Relaxed structures: Zr3O

Superlattices of Zr3O and Hf3O were built with (0001) interfaces. Each has n planes of Zr and then n of Hf, and n was varied. Each stands free: its atoms and lattice relaxed, so the two kinds of layer share one in-plane lattice. The two pure crystals are given unstrained, in the same structure.

Hf3O (P6322), relaxed in PBEsol (VASP):
{"group": "P6_322", "cell": {"a": 5.51, "c": 5.065}, "sites": [["Hf", "6g", 0, 0.3365, 0], ["O", "2c", "1/3", "2/3", 0.25]]}
